Relaxed structures: CuRhO2

In CuRhO2, a fraction x of the Rh atoms was replaced by In. Every composition used one cell of 12 atoms with 3 of these sites, and the atoms and the lattice relaxed.

CuRhO2 (started in C2/m), relaxed in LDA (Quantum ESPRESSO):
{"group": "R-3m", "cell": {"a": 3.044, "c": 16.777}, "sites": [["Cu", "3a", 0, 0, 0], ["O", "6c", 0, 0, 0.1074], ["Rh", "3b", 0, 0, 0.5]]}

Cu3InRh2O6 (C2/m), relaxed in LDA (Quantum ESPRESSO):
{"group": "C2/m", "cell": {"a": 5.396, "b": 9.365, "c": 5.909, "beta": 108.05}, "sites": [["Cu", "2a", 0, 0, 0], ["Cu", "4g", 0, 0.3128, 0], ["In", "2d", 0, 0.5, 0.5], ["O", "4i", 0.0918, 0, 0.3205], ["O", "8j", 0.1128, 0.3247, 0.32], ["Rh", "4h", 0, 0.1667, 0.5]]}

Cu3In2RhO6 (C2/m), relaxed in LDA (Quantum ESPRESSO):
{"group": "C2/m", "cell": {"a": 5.535, "b": 9.605, "c": 5.95, "beta": 108.56}, "sites": [["Cu", "2a", 0, 0, 0], ["Cu", "4g", 0, 0.3551, 0], ["In", "4h", 0, 0.167, 0.5], ["O", "4i", 0.1225, 0, 0.3189], ["O", "8j", 0.0961, 0.3433, 0.3187], ["Rh", "2d", 0, 0.5, 0.5]]}

CuInO2 (started in R-3m), relaxed in LDA (Quantum ESPRESSO):
{"group": "C2/m", "cell": {"a": 5.647, "b": 3.26, "c": 6.003, "beta": 108.24}, "sites": [["Cu", "2a", 0, 0, 0], ["In", "2d", 0, 0.5, 0.5], ["O", "4i", 0.1054, 0, 0.316]]}
